Relaxed structures: Al4As3Sb

Hydrostatic pressure was applied to Al4As3Sb. The atoms and the lattice relaxed at each pressure.

Al4As3Sb (Pmm2), at 1.5 GPa, relaxed in r2SCAN (VASP):
{"group": "Pmm2", "cell": {"a": 4.074, "b": 8.159, "c": 5.756}, "sites": [["Al", "1c", 0.5, 0, 0.5089], ["Al", "1d", 0.5, 0.5, 0.4702], ["Al", "2g", 0, 0.2353, 0.0098], ["As", "1a", 0, 0, 0.7493], ["As", "2h", 0.5, 0.2409, 0.2504], ["Sb", "1b", 0, 0.5, 0.7513]]}

Al4As3Sb (Pmm2), at 1.5 GPa, relaxed in PBEsol (VASP):
{"group": "Pmm2", "cell": {"a": 4.074, "b": 8.155, "c": 5.751}, "sites": [["Al", "1c", 0.5, 0, 0.5091], ["Al", "1d", 0.5, 0.5, 0.4702], ["Al", "2g", 0, 0.2354, 0.0098], ["As", "1a", 0, 0, 0.7489], ["As", "2h", 0.5, 0.2408, 0.2504], ["Sb", "1b", 0, 0.5, 0.7515]]}

Al4As3Sb (Pmm2), at 3 GPa, relaxed in r2SCAN (VASP):
{"group": "Pmm2", "cell": {"a": 4.049, "b": 8.108, "c": 5.719}, "sites": [["Al", "1c", 0.5, 0, 0.5091], ["Al", "1d", 0.5, 0.5, 0.4697], ["Al", "2g", 0, 0.2352, 0.0099], ["As", "1a", 0, 0, 0.7491], ["As", "2h", 0.5, 0.2407, 0.2504], ["Sb", "1b", 0, 0.5, 0.7515]]}

Al4As3Sb (Pmm2), at 3 GPa, relaxed in PBEsol (VASP):
{"group": "Pmm2", "cell": {"a": 4.047, "b": 8.103, "c": 5.712}, "sites": [["Al", "1c", 0.5, 0, 0.5093], ["Al", "1d", 0.5, 0.5, 0.4696], ["Al", "2g", 0, 0.2353, 0.0099], ["As", "1a", 0, 0, 0.7487], ["As", "2h", 0.5, 0.2406, 0.2504], ["Sb", "1b", 0, 0.5, 0.7517]]}

Al4As3Sb (Pmm2), at 4.5 GPa, relaxed in r2SCAN (VASP):
{"group": "Pmm2", "cell": {"a": 4.025, "b": 8.062, "c": 5.685}, "sites": [["Al", "1c", 0.5, 0, 0.5093], ["Al", "1d", 0.5, 0.5, 0.4692], ["Al", "2g", 0, 0.2351, 0.01], ["As", "1a", 0, 0, 0.7488], ["As", "2h", 0.5, 0.2406, 0.2505], ["Sb", "1b", 0, 0.5, 0.7517]]}

Al4As3Sb (Pmm2), at 4.5 GPa, relaxed in PBEsol (VASP):
{"group": "Pmm2", "cell": {"a": 4.023, "b": 8.055, "c": 5.677}, "sites": [["Al", "1c", 0.5, 0, 0.5096], ["Al", "1d", 0.5, 0.5, 0.4691], ["Al", "2g", 0, 0.2352, 0.01], ["As", "1a", 0, 0, 0.7485], ["As", "2h", 0.5, 0.2404, 0.2505], ["Sb", "1b", 0, 0.5, 0.7519]]}

Al4As3Sb (Pmm2), at 6 GPa, relaxed in r2SCAN (VASP):
{"group": "Pmm2", "cell": {"a": 4.003, "b": 8.018, "c": 5.653}, "sites": [["Al", "1c", 0.5, 0, 0.5095], ["Al", "1d", 0.5, 0.5, 0.4688], ["Al", "2g", 0, 0.235, 0.0101], ["As", "1a", 0, 0, 0.7486], ["As", "2h", 0.5, 0.2404, 0.2505], ["Sb", "1b", 0, 0.5, 0.7518]]}

Al4As3Sb (Pmm2), at 6 GPa, relaxed in PBEsol (VASP):
{"group": "Pmm2", "cell": {"a": 4.0, "b": 8.01, "c": 5.644}, "sites": [["Al", "1c", 0.5, 0, 0.5098], ["Al", "1d", 0.5, 0.5, 0.4686], ["Al", "2g", 0, 0.2351, 0.0102], ["As", "1a", 0, 0, 0.7483], ["As", "2h", 0.5, 0.2403, 0.2505], ["Sb", "1b", 0, 0.5, 0.752]]}
